Relaxed structures: Mg2CdZnO4

Biaxial strain was applied to Mg2CdZnO4 in the (001) plane. Positive strain is tensile. The atoms and the rest of the lattice relaxed, so that the only stress is the imposed one.

Mg2CdZnO4 (P4/mmm), -3% biaxial strain in the (001) plane, relaxed in PBEsol (Quantum ESPRESSO):
{"group": "P4/mmm", "cell": {"a": 4.268, "c": 4.531}, "sites": [["Cd", "1c", 0.5, 0.5, 0], ["Mg", "2e", 0, 0.5, 0.5], ["O", "1b", 0, 0, 0.5], ["O", "1d", 0.5, 0.5, 0.5], ["O", "2f", 0, 0.5, 0], ["Zn", "1a", 0, 0, 0]]}

Mg2CdZnO4 (P4/mmm), -1.5% biaxial strain in the (001) plane, relaxed in PBEsol (Quantum ESPRESSO):
{"group": "P4/mmm", "cell": {"a": 4.334, "c": 4.463}, "sites": [["Cd", "1c", 0.5, 0.5, 0], ["Mg", "2e", 0, 0.5, 0.5], ["O", "1b", 0, 0, 0.5], ["O", "1d", 0.5, 0.5, 0.5], ["O", "2f", 0, 0.5, 0], ["Zn", "1a", 0, 0, 0]]}

Mg2CdZnO4 (P4/mmm), +1.5% biaxial strain in the (001) plane, relaxed in PBEsol (Quantum ESPRESSO):
{"group": "P4/mmm", "cell": {"a": 4.466, "c": 4.345}, "sites": [["Cd", "1c", 0.5, 0.5, 0], ["Mg", "2e", 0, 0.5, 0.5], ["O", "1b", 0, 0, 0.5], ["O", "1d", 0.5, 0.5, 0.5], ["O", "2f", 0, 0.5, 0], ["Zn", "1a", 0, 0, 0]]}

Mg2CdZnO4 (P4/mmm), +3% biaxial strain in the (001) plane, relaxed in PBEsol (Quantum ESPRESSO):
{"group": "P4/mmm", "cell": {"a": 4.532, "c": 4.293}, "sites": [["Cd", "1c", 0.5, 0.5, 0], ["Mg", "2e", 0, 0.5, 0.5], ["O", "1b", 0, 0, 0.5], ["O", "1d", 0.5, 0.5, 0.5], ["O", "2f", 0, 0.5, 0], ["Zn", "1a", 0, 0, 0]]}

Mg2CdZnO4 (P4/mmm), +3% biaxial strain in the (001) plane, other dimensions held, relaxed in PBEsol (Quantum ESPRESSO):
{"group": "P4/mmm", "cell": {"a": 4.532, "c": 4.402}, "sites": [["Cd", "1c", 0.5, 0.5, 0], ["Mg", "2e", 0, 0.5, 0.5], ["O", "1b", 0, 0, 0.5], ["O", "1d", 0.5, 0.5, 0.5], ["O", "2f", 0, 0.5, 0], ["Zn", "1a", 0, 0, 0]]}
